Crystal record: W3TiSe5Te3 (P3m1)

This crystal was derived from W3MoSe5Te3 (P3m1; itself made from WSe2 by substitution) by replacing Mo by Ti.

How was it computed?
Structure relaxed by rev-vdW-DF2 in the program VASP. Also run on that structure: LAK (VASP).

Computing times, on virtual CPUs of a shared server
Method | k-points | One run
rev-vdW-DF2 (VASP) | 11×11×1 | 3.3 min on 16 CPUs
LAK (VASP) | 11×11×1 | 23 min on 2 CPUs
One run is the wall time to compute the 12-atom cell from scratch, at fixed geometry with those k-points, plus any analysis of its bands, orbitals and charges, which differs between methods.

The density of states is a broadened average over interpolated bands, and can be 20% or more from the value at the Fermi level itself.

Where are the atoms?
The crystal is trigonal, P3m1 (No. 156), with a = 3.413 Å, c = 26.938 Å. Its sites are Se 1c (2/3, 1/3, 0.5596), 1c (2/3, 1/3, 0.6820), 1c (2/3, 1/3, 0.0649), 1c (2/3, 1/3, 0.1873), 1b (1/3, 2/3, 0.4429); Ti 1c (2/3, 1/3, 0.3851); Te 1b (1/3, 2/3, 0.8038), 1b (1/3, 2/3, 0.9429), 1b (1/3, 2/3, 0.3116); W 1b (1/3, 2/3, 0.6208), 1c (2/3, 1/3, 0.8733), 1b (1/3, 2/3, 0.1260).

What does the calculation predict?
Method | Formation energy (eV/atom) | Volume per atom (Å³) | Density of states within 0.4 eV of E_F (states/eV per atom)
rev-vdW-DF2 | −0.461 | 22.64 | 0.32
LAK | n/a | n/a | 0.24

It has no band gap in rev-vdW-DF2, and the states at the Fermi level are mainly Ti d and Te p.